Relaxed structures: IrAg2CuAl4

One point defect at a time was put into IrAg2CuAl4: Ag-on-Al antisite (next to 3 Ir); Ir-on-Al antisite (next to 3 Ir); O interstitial. The perfect cell has 32 atoms. Its lattice was held, and the atoms relaxed.

A neutral Ag-on-Al antisite (next to 3 Ir) in IrAg2CuAl4 (P3m1), 32-atom cell, relaxed in r2SCAN:
{"group": "P3m1", "cell": {"a": 8.443, "c": 8.139}, "sites": [["Ag", "1a", 0, 0, 0.0908], ["Ag", "1b", "1/3", "2/3", 0.4442], ["Ag", "1c", "2/3", "1/3", 0.9089], ["Ag", "3d", 0.1668, 0.3335, 0.9054], ["Ag", "3d", 0.3199, 0.1599, 0.4358], ["Al", "1a", 0, 0, 0.7263], ["Al", "1b", "1/3", "2/3", 0.102], ["Al", "1c", "2/3", "1/3", 0.5699], ["Al", "3d", 0.0034, 0.5017, 0.2799], ["Al", "3d", 0.1697, 0.3393, 0.5684], ["Al", "3d", 0.3517, 0.1758, 0.0926], ["Al", "3d", 0.5002, 0.0004, 0.7655], ["Cu", "1b", "1/3", "2/3", 0.762], ["Cu", "3d", 0.3361, 0.168, 0.753], ["Ir", "1c", "2/3", "1/3", 0.2544], ["Ir", "3d", 0.1688, 0.3375, 0.2467]]}

A neutral Ag-on-Al antisite (next to 3 Ir) in IrAg2CuAl4 (P3m1), 32-atom cell, relaxed in PBEsol:
{"group": "P3m1", "cell": {"a": 8.428, "c": 8.076}, "sites": [["Ag", "1a", 0, 0, 0.0956], ["Ag", "1b", "1/3", "2/3", 0.4432], ["Ag", "1c", "2/3", "1/3", 0.9064], ["Ag", "3d", 0.1663, 0.3326, 0.9047], ["Ag", "3d", 0.3207, 0.1604, 0.4332], ["Al", "1a", 0, 0, 0.7378], ["Al", "1b", "1/3", "2/3", 0.0985], ["Al", "1c", "2/3", "1/3", 0.5678], ["Al", "3d", 0.0002, 0.5001, 0.7704], ["Al", "3d", 0.0032, 0.5016, 0.2836], ["Al", "3d", 0.1686, 0.3373, 0.5672], ["Al", "3d", 0.352, 0.176, 0.0893], ["Cu", "1b", "1/3", "2/3", 0.7622], ["Cu", "3d", 0.3364, 0.1682, 0.7515], ["Ir", "1c", "2/3", "1/3", 0.2517], ["Ir", "3d", 0.1687, 0.3373, 0.2459]]}

A neutral Ir-on-Al antisite (next to 3 Ir) in IrAg2CuAl4 (P3m1), 32-atom cell, relaxed in r2SCAN:
{"group": "P3m1", "cell": {"a": 8.443, "c": 8.139}, "sites": [["Ag", "1b", "1/3", "2/3", 0.4499], ["Ag", "1c", "2/3", "1/3", 0.9018], ["Ag", "3d", 0.1703, 0.3407, 0.9073], ["Ag", "3d", 0.3251, 0.1626, 0.4307], ["Al", "1a", 0, 0, 0.7857], ["Al", "1b", "1/3", "2/3", 0.1108], ["Al", "1c", "2/3", "1/3", 0.5623], ["Al", "3d", 0.0057, 0.5029, 0.2818], ["Al", "3d", 0.1638, 0.3277, 0.5687], ["Al", "3d", 0.3455, 0.1727, 0.09], ["Al", "3d", 0.5003, 0.0005, 0.7576], ["Cu", "1b", "1/3", "2/3", 0.7679], ["Cu", "3d", 0.3348, 0.1674, 0.7459], ["Ir", "1a", 0, 0, 0.0893], ["Ir", "1c", "2/3", "1/3", 0.2446], ["Ir", "3d", 0.1672, 0.3343, 0.2471]]}

A neutral Ir-on-Al antisite (next to 3 Ir) in IrAg2CuAl4 (P3m1), 32-atom cell, relaxed in PBEsol:
{"group": "P3m1", "cell": {"a": 8.428, "c": 8.076}, "sites": [["Ag", "1a", 0, 0, 0.4474], ["Ag", "1b", "1/3", "2/3", 0.9014], ["Ag", "3d", 0.328, 0.164, 0.9062], ["Ag", "3d", 0.5046, 0.0092, 0.4296], ["Al", "1a", 0, 0, 0.1064], ["Al", "1b", "1/3", "2/3", 0.5617], ["Al", "1c", "2/3", "1/3", 0.7829], ["Al", "3d", 0.0135, 0.5068, 0.0881], ["Al", "3d", 0.1638, 0.3277, 0.2857], ["Al", "3d", 0.1668, 0.3336, 0.764], ["Al", "3d", 0.3382, 0.1691, 0.5673], ["Cu", "1a", 0, 0, 0.7674], ["Cu", "3d", 0.0021, 0.501, 0.7462], ["Ir", "1b", "1/3", "2/3", 0.2445], ["Ir", "1c", "2/3", "1/3", 0.0896], ["Ir", "3d", 0.3333, 0.1667, 0.246]]}

A neutral O interstitial in IrAg2CuAl4 (P3m1), 32-atom cell, relaxed in r2SCAN:
33
Lattice="0 0 8.1392 8.4425 0 0 4.2213 7.3114 0" pbc="T T T"
Ag 8.5 5.037 0.582
Ag 6.418 1.284 0.727
Ag 2.091 1.263 0.804
Ag 4.295 4.936 0.781
Cu 8.476 2.642 1.634
Al 4.226 0.061 1.667
Al 2.165 3.729 1.829
Cu 6.426 6.08 1.928
Al 8.492 0.097 1.971
Cu 4.222 2.462 2.041
Cu 10.591 6.171 1.959
Al 6.361 3.661 2.111
Al 8.595 5.033 3.321
Al 6.042 1.054 3.462
Al 4.247 4.815 3.498
O 0.525 0.664 3.627
Al 2.31 1.083 3.627
Ag 7.868 2.776 4.236
Ag 4.299 2.487 4.641
Ag 6.502 5.851 4.558
Ag 10.628 6.018 4.561
Al 0.151 0.121 5.395
Al 2.227 3.605 5.884
Al 8.567 7.194 5.99
Ir 6.426 1.18 6.09
Ir 8.579 4.753 6.07
Ir 4.309 4.952 6.132
Ir 2.307 1.17 6.184
Al 6.385 3.649 6.278
Al 8.601 2.278 7.19
Al 10.755 6.135 7.361
Al 6.239 6.233 7.397
Al 4.241 2.418 7.49

A neutral O interstitial in IrAg2CuAl4 (P3m1), 32-atom cell, relaxed in PBEsol:
33
Lattice="0 0 8.0758 8.4275 0 0 4.2138 7.2984 0" pbc="T T T"
Ag 8.473 4.992 0.6
Ag 6.409 1.287 0.719
Ag 2.097 1.263 0.797
Ag 4.295 4.923 0.79
Al 4.235 0.064 1.573
Cu 8.469 2.61 1.653
Al 2.16 3.719 1.786
Al 0.046 0.079 1.898
Cu 6.428 6.08 1.936
Cu 10.563 6.153 1.943
Cu 4.227 2.458 2.026
Al 6.367 3.659 2.057
Al 8.569 5.041 3.323
Al 6.059 1.059 3.438
Al 4.255 4.806 3.488
O 0.496 0.641 3.577
Al 2.292 1.098 3.577
Ag 7.92 2.755 4.229
Ag 10.61 6.013 4.535
Ag 4.296 2.469 4.614
Ag 6.482 5.872 4.552
Al 0.139 0.112 5.363
Al 2.205 3.593 5.781
Al 8.546 7.2 5.922
Ir 6.416 1.181 6.048
Ir 8.559 4.76 6.036
Ir 2.286 1.169 6.134
Ir 4.287 4.939 6.096
Al 6.367 3.646 6.199
Al 8.579 2.288 7.169
Al 10.715 6.113 7.331
Al 4.219 2.436 7.442
Al 6.233 6.215 7.369
